Relaxed structures: Bi2S3

In Bi2S3, every Bi atom was replaced by In or Lu. Each began in the structure of Bi2S3, and the atoms and the lattice relaxed within its symmetry.

In2S3 (Pnma), unstable to distortion according to a learned potential, relaxed in r2SCAN+D3(BJ) (VASP):
{"group": "Pnma", "cell": {"a": 14.057, "b": 3.791, "c": 9.526}, "sites": [["In", "4c", 0.0552, 0.25, 0.1278], ["In", "4c", 0.1008, 0.75, 0.4665], ["S", "4c", 0.0645, 0.25, 0.6484], ["S", "4c", 0.1103, 0.75, 0.9748], ["S", "4c", 0.1739, 0.25, 0.3179]]}

In2S3 (Pnma), unstable to distortion according to a learned potential, relaxed in rev-vdW-DF2 (VASP):
{"group": "Pnma", "cell": {"a": 14.023, "b": 3.814, "c": 9.545}, "sites": [["In", "4c", 0.0556, 0.25, 0.1288], ["In", "4c", 0.1019, 0.75, 0.4675], ["S", "4c", 0.0641, 0.25, 0.6506], ["S", "4c", 0.1117, 0.75, 0.9742], ["S", "4c", 0.177, 0.25, 0.3185]]}

Lu2S3 (Pnma), relaxed in r2SCAN+D3(BJ) (VASP):
{"group": "Pnma", "cell": {"a": 10.369, "b": 3.756, "c": 10.302}, "sites": [["Lu", "4c", 0.0119, 0.75, 0.8132], ["Lu", "4c", 0.1918, 0.75, 0.4964], ["S", "4c", 0.0462, 0.25, 0.627], ["S", "4c", 0.1184, 0.75, 0.0558], ["S", "4c", 0.2257, 0.25, 0.3063]]}

Lu2S3 (Pnma), held on the lattice of Bi2S3, relaxed in r2SCAN+D3(BJ) (VASP):
{"group": "Pnma", "cell": {"a": 11.348, "b": 3.981, "c": 11.068}, "sites": [["Lu", "4c", 0.0105, 0.25, 0.1785], ["Lu", "4c", 0.1637, 0.75, 0.4779], ["S", "4c", 0.0525, 0.25, 0.6332], ["S", "4c", 0.1141, 0.75, 0.0548], ["S", "4c", 0.2076, 0.25, 0.3222]]}

Lu2S3 (Pnma), held on the lattice of Bi2S3, relaxed in rev-vdW-DF2 (VASP):
{"group": "Pnma", "cell": {"a": 11.28, "b": 4.002, "c": 11.053}, "sites": [["Lu", "4c", 0.0071, 0.25, 0.1783], ["Lu", "4c", 0.1656, 0.75, 0.4783], ["S", "4c", 0.0519, 0.25, 0.6326], ["S", "4c", 0.1137, 0.75, 0.0553], ["S", "4c", 0.2101, 0.25, 0.3214]]}
